Relaxed structures: Tl2PbSnTe4

Films of Tl2PbSnTe4 with (100) faces were cut to different thicknesses. Each has the bulk's composition, and bare surfaces. Indices refer to the conventional cell of the ordered crystal (C2/m). On the hexagonal axes of the simpler crystal in which Sn and Pb aren't told apart, (100) is of the type {0001}. The in-plane lattice was held at the bulk's, and all atoms relaxed.

The (100) surface of Tl2PbSnTe4 (C2/m), 7.4 Å film, relaxed in PBEsol (GPAW):
8
Lattice="4.4678 0 0 0 7.7059 0 0 0 20.2072" pbc="T T F"
Tl 2.234 6.249 6.841
Te 0 0.156 8.299
Te 2.234 3.587 8.309
Sn 2.234 1.248 10.104
Pb 0 5.101 10.104
Te 0 2.34 11.908
Te 2.234 6.615 11.898
Tl 2.234 3.953 13.367

The (100) surface of Tl2PbSnTe4 (C2/m), 14.8 Å film, relaxed in PBEsol (GPAW):
16
Lattice="4.4678 0 0 0 7.7059 0 0 0 27.6056" pbc="T T F"
Tl 2.234 6.048 6.82
Te 2.234 3.205 8.278
Te 0 7.432 8.518
Pb 0 4.657 9.904
Sn 2.234 1.089 10.325
Te 2.234 6.2 11.878
Te 0 2.257 12.077
Tl 0 7.434 13.687
Tl 2.234 4.016 13.918
Te 2.234 1.488 15.528
Te 0 5.25 15.727
Sn 0 2.655 17.28
Pb 2.234 6.793 17.701
Te 2.234 4.018 19.088
Te 0 0.54 19.328
Tl 0 5.403 20.786

The (100) surface of Tl2PbSnTe4 (C2/m), 22.2 Å film, relaxed in PBEsol (GPAW):
24
Lattice="4.4678 0 0 0 7.7059 0 0 0 35.004" pbc="T T F"
Tl 2.234 6.277 6.784
Te 2.234 3.569 8.35
Te 0 0.039 8.455
Pb 0 4.973 10.015
Sn 2.234 1.221 10.249
Te 0 2.388 12.013
Te 2.234 6.415 12.006
Tl 2.234 3.824 13.736
Tl 0 7.555 13.88
Te 0 4.944 15.73
Te 2.234 1.311 15.776
Sn 0 2.496 17.502
Pb 2.234 6.349 17.502
Te 2.234 3.682 19.228
Te 0 0.048 19.275
Tl 0 5.143 21.124
Tl 2.234 1.168 21.268
Te 0 2.605 22.991
Te 2.234 6.284 22.998
Sn 2.234 3.772 24.755
Pb 0 0.02 24.989
Te 0 4.953 26.549
Te 2.234 1.424 26.654
Tl 2.234 6.421 28.22
